Relaxed structures: Ag2Se3

In Ag2Se3, every Ag atom was replaced by Sc or Cu. Each began in the structure of Ag2Se3, and the atoms and the lattice relaxed within its symmetry.

Ag2Se3 (Immm), unstable to distortion according to a learned potential, relaxed in r2SCAN (our DFT code):
{"group": "Immm", "cell": {"a": 2.97, "b": 8.508, "c": 8.978}, "sites": [["Ag", "4g", 0, 0.2726, 0], ["Se", "2b", 0, 0.5, 0.5], ["Se", "4j", 0, 0.5, 0.1988]]}

Ag2Se3 (Immm), unstable to distortion according to a learned potential, relaxed in PBEsol (our DFT code):
{"group": "Immm", "cell": {"a": 2.92, "b": 8.394, "c": 8.888}, "sites": [["Ag", "4g", 0, 0.271, 0], ["Se", "2b", 0, 0.5, 0.5], ["Se", "4j", 0, 0.5, 0.196]]}

Ag2Se3 (Immm), unstable to distortion according to a learned potential, relaxed in HSE06 (our DFT code):
{"group": "Immm", "cell": {"a": 2.937, "b": 8.611, "c": 8.953}, "sites": [["Ag", "4g", 0, 0.2728, 0], ["Se", "2b", 0, 0.5, 0.5], ["Se", "4j", 0, 0.5, 0.1998]]}

Ag2Se3 (Immm), unstable to distortion according to a learned potential, relaxed in AM05 (SIESTA):
{"group": "Immm", "cell": {"a": 2.93, "b": 8.557, "c": 8.859}, "sites": [["Ag", "4g", 0, 0.2677, 0], ["Se", "2b", 0, 0.5, 0.5], ["Se", "4j", 0, 0.5, 0.1925]]}

Sc2Se3 (Immm), unstable to distortion according to a learned potential, relaxed in r2SCAN (our DFT code):
{"group": "Immm", "cell": {"a": 4.028, "b": 6.93, "c": 11.733}, "sites": [["Sc", "4g", 0, 0.2607, 0], ["Se", "2b", 0, 0.5, 0.5], ["Se", "4j", 0, 0.5, 0.1573]]}

Sc2Se3 (Immm), unstable to distortion according to a learned potential, relaxed in PBEsol (our DFT code):
{"group": "Immm", "cell": {"a": 3.952, "b": 6.898, "c": 11.395}, "sites": [["Sc", "4g", 0, 0.2612, 0], ["Se", "2b", 0, 0.5, 0.5], ["Se", "4j", 0, 0.5, 0.1617]]}

Sc2Se3 (Immm), unstable to distortion according to a learned potential, relaxed in HSE06 (our DFT code):
{"group": "Immm", "cell": {"a": 4.032, "b": 6.935, "c": 12.156}, "sites": [["Sc", "4g", 0, 0.2623, 0], ["Se", "2b", 0, 0.5, 0.5], ["Se", "4j", 0, 0.5, 0.1517]]}

Sc2Se3 (Immm), unstable to distortion according to a learned potential, relaxed in AM05 (SIESTA):
{"group": "Immm", "cell": {"a": 3.958, "b": 6.931, "c": 11.789}, "sites": [["Sc", "4g", 0, 0.2619, 0], ["Se", "2b", 0, 0.5, 0.5], ["Se", "4j", 0, 0.5, 0.1562]]}

Cu2Se3 (Immm), unstable to distortion according to a learned potential, relaxed in PBEsol (our DFT code):
{"group": "Immm", "cell": {"a": 2.894, "b": 7.384, "c": 8.846}, "sites": [["Cu", "4g", 0, 0.2681, 0], ["Se", "2b", 0, 0.5, 0.5], ["Se", "4j", 0, 0.5, 0.1831]]}

Cu2Se3 (Immm), unstable to distortion according to a learned potential, relaxed in HSE06 (our DFT code):
{"group": "Immm", "cell": {"a": 2.894, "b": 7.616, "c": 8.8}, "sites": [["Cu", "4g", 0, 0.2686, 0], ["Se", "2b", 0, 0.5, 0.5], ["Se", "4j", 0, 0.5, 0.1859]]}

Cu2Se3 (Immm), unstable to distortion according to a learned potential, relaxed in AM05 (SIESTA):
{"group": "Immm", "cell": {"a": 2.891, "b": 7.484, "c": 8.933}, "sites": [["Cu", "4g", 0, 0.2698, 0], ["Se", "2b", 0, 0.5, 0.5], ["Se", "4j", 0, 0.5, 0.1836]]}

Sc2Se3 (Immm), held on the lattice of Ag2Se3, relaxed in r2SCAN (our DFT code):
{"group": "Immm", "cell": {"a": 2.97, "b": 8.509, "c": 8.979}, "sites": [["Sc", "4g", 0, 0.2595, 0], ["Se", "2b", 0, 0.5, 0.5], ["Se", "4j", 0, 0.5, 0.1784]]}

Sc2Se3 (Immm), held on the lattice of Ag2Se3, relaxed in PBEsol (our DFT code):
{"group": "Immm", "cell": {"a": 2.92, "b": 8.394, "c": 8.888}, "sites": [["Sc", "4g", 0, 0.2612, 0], ["Se", "2b", 0, 0.5, 0.5], ["Se", "4j", 0, 0.5, 0.1813]]}

Sc2Se3 (Immm), held on the lattice of Ag2Se3, relaxed in HSE06 (our DFT code):
{"group": "Immm", "cell": {"a": 2.937, "b": 8.611, "c": 8.953}, "sites": [["Sc", "4g", 0, 0.2589, 0], ["Se", "2b", 0, 0.5, 0.5], ["Se", "4j", 0, 0.5, 0.1773]]}

Sc2Se3 (Immm), held on the lattice of Ag2Se3, relaxed in AM05 (SIESTA):
{"group": "Immm", "cell": {"a": 2.93, "b": 8.557, "c": 8.86}, "sites": [["Sc", "4g", 0, 0.2603, 0], ["Se", "2b", 0, 0.5, 0.5], ["Se", "4j", 0, 0.5, 0.1796]]}
